Relaxed structures: ThO2

Biaxial strain was applied to ThO2 in the (001) plane. Positive strain is tensile. The atoms and the rest of the lattice relaxed, so that the only stress is the imposed one.

ThO2 (Fm-3m), relaxed in PBEsol+D3(BJ)-ATM (our DFT code):
{"group": "Fm-3m", "cell": {"a": 5.534}, "sites": [["O", "8c", 0.25, 0.25, 0.25], ["Th", "4a", 0, 0, 0]]}

ThO2 (Fm-3m), relaxed in r2SCAN+D3(BJ)-ATM (our DFT code):
{"group": "Fm-3m", "cell": {"a": 5.593}, "sites": [["O", "8c", 0.25, 0.25, 0.25], ["Th", "4a", 0, 0, 0]]}

ThO2 (Fm-3m), -2% biaxial strain in the (001) plane, relaxed in r2SCAN (our DFT code):
{"group": "I4/mmm", "cell": {"a": 3.882, "c": 5.674}, "sites": [["O", "4d", 0, 0.5, 0.25], ["Th", "2a", 0, 0, 0]]}

ThO2 (Fm-3m), -2% biaxial strain in the (001) plane, relaxed in PBEsol (VASP):
{"group": "I4/mmm", "cell": {"a": 3.854, "c": 5.637}, "sites": [["O", "4d", 0, 0.5, 0.25], ["Th", "2a", 0, 0, 0]]}

ThO2 (Fm-3m), -2% biaxial strain in the (001) plane, relaxed in PBEsol+D3(BJ)-ATM (our DFT code):
{"group": "I4/mmm", "cell": {"a": 3.835, "c": 5.61}, "sites": [["O", "4d", 0, 0.5, 0.25], ["Th", "2a", 0, 0, 0]]}

ThO2 (Fm-3m), -1% biaxial strain in the (001) plane, relaxed in r2SCAN (our DFT code):
{"group": "I4/mmm", "cell": {"a": 3.921, "c": 5.637}, "sites": [["O", "4d", 0, 0.5, 0.25], ["Th", "2a", 0, 0, 0]]}

ThO2 (Fm-3m), -1% biaxial strain in the (001) plane, relaxed in PBEsol (VASP):
{"group": "I4/mmm", "cell": {"a": 3.893, "c": 5.598}, "sites": [["O", "4d", 0, 0.5, 0.25], ["Th", "2a", 0, 0, 0]]}

ThO2 (Fm-3m), -1% biaxial strain in the (001) plane, relaxed in PBEsol+D3(BJ)-ATM (our DFT code):
{"group": "I4/mmm", "cell": {"a": 3.874, "c": 5.571}, "sites": [["O", "4d", 0, 0.5, 0.25], ["Th", "2a", 0, 0, 0]]}

ThO2 (Fm-3m), +1% biaxial strain in the (001) plane, relaxed in r2SCAN (our DFT code):
{"group": "I4/mmm", "cell": {"a": 4.001, "c": 5.568}, "sites": [["O", "4d", 0, 0.5, 0.25], ["Th", "2a", 0, 0, 0]]}

ThO2 (Fm-3m), +1% biaxial strain in the (001) plane, relaxed in PBEsol (VASP):
{"group": "I4/mmm", "cell": {"a": 3.972, "c": 5.526}, "sites": [["O", "4d", 0, 0.5, 0.25], ["Th", "2a", 0, 0, 0]]}

ThO2 (Fm-3m), +1% biaxial strain in the (001) plane, relaxed in PBEsol+D3(BJ)-ATM (our DFT code):
{"group": "I4/mmm", "cell": {"a": 3.952, "c": 5.498}, "sites": [["O", "4d", 0, 0.5, 0.25], ["Th", "2a", 0, 0, 0]]}

ThO2 (Fm-3m), +2% biaxial strain in the (001) plane, relaxed in r2SCAN (our DFT code):
{"group": "I4/mmm", "cell": {"a": 4.04, "c": 5.537}, "sites": [["O", "4d", 0, 0.5, 0.25], ["Th", "2a", 0, 0, 0]]}

ThO2 (Fm-3m), +2% biaxial strain in the (001) plane, relaxed in PBEsol (VASP):
{"group": "I4/mmm", "cell": {"a": 4.011, "c": 5.493}, "sites": [["O", "4d", 0, 0.5, 0.25], ["Th", "2a", 0, 0, 0]]}

ThO2 (Fm-3m), +2% biaxial strain in the (001) plane, relaxed in PBEsol+D3(BJ)-ATM (our DFT code):
{"group": "I4/mmm", "cell": {"a": 3.991, "c": 5.464}, "sites": [["O", "4d", 0, 0.5, 0.25], ["Th", "2a", 0, 0, 0]]}

ThO2 (Fm-3m), +2% biaxial strain in the (001) plane, relaxed in r2SCAN+D3(BJ)-ATM (our DFT code):
{"group": "I4/mmm", "cell": {"a": 4.034, "c": 5.527}, "sites": [["O", "4d", 0, 0.5, 0.25], ["Th", "2a", 0, 0, 0]]}

ThO2 (Fm-3m), +2% biaxial strain in the (001) plane, other dimensions held, relaxed in r2SCAN (our DFT code):
{"group": "I4/mmm", "cell": {"a": 4.04, "c": 5.602}, "sites": [["O", "4d", 0, 0.5, 0.25], ["Th", "2a", 0, 0, 0]]}

ThO2 (Fm-3m), +2% biaxial strain in the (001) plane, other dimensions held, relaxed in PBEsol (VASP):
{"group": "I4/mmm", "cell": {"a": 4.011, "c": 5.561}, "sites": [["O", "4d", 0, 0.5, 0.25], ["Th", "2a", 0, 0, 0]]}

ThO2 (Fm-3m), +2% biaxial strain in the (001) plane, other dimensions held, relaxed in PBEsol+D3(BJ)-ATM (our DFT code):
{"group": "I4/mmm", "cell": {"a": 3.991, "c": 5.534}, "sites": [["O", "4d", 0, 0.5, 0.25], ["Th", "2a", 0, 0, 0]]}
